Relaxed structures: MnFeNi2

In MnFeNi2, every Mn atom was replaced by Cr, Co, Re or Pt. Each began in the structure of MnFeNi2, and the atoms and the lattice relaxed within its symmetry.

CrFeNi2 (Pmmm), spin-polarized, relaxed in PBEsol (VASP):
{"group": "Pmmm", "cell": {"a": 2.459, "b": 3.593, "c": 4.864}, "sites": [["Cr", "1a", 0, 0, 0], ["Fe", "1c", 0, 0, 0.5], ["Ni", "2t", 0.5, 0.5, 0.251]]}

CoFeNi2 (Pmmm), spin-polarized, not the ground state, relaxed in PBEsol (VASP):
{"group": "Pmmm", "cell": {"a": 2.443, "b": 3.488, "c": 4.894}, "sites": [["Co", "1a", 0, 0, 0], ["Fe", "1c", 0, 0, 0.5], ["Ni", "2t", 0.5, 0.5, 0.2483]]}

PtFeNi2 (Pmmm), held on the lattice of MnFeNi2, spin-polarized, relaxed in PBEsol (VASP):
{"group": "Pmmm", "cell": {"a": 2.477, "b": 3.534, "c": 4.949}, "sites": [["Fe", "1c", 0, 0, 0.5], ["Ni", "2t", 0.5, 0.5, 0.2642], ["Pt", "1a", 0, 0, 0]]}
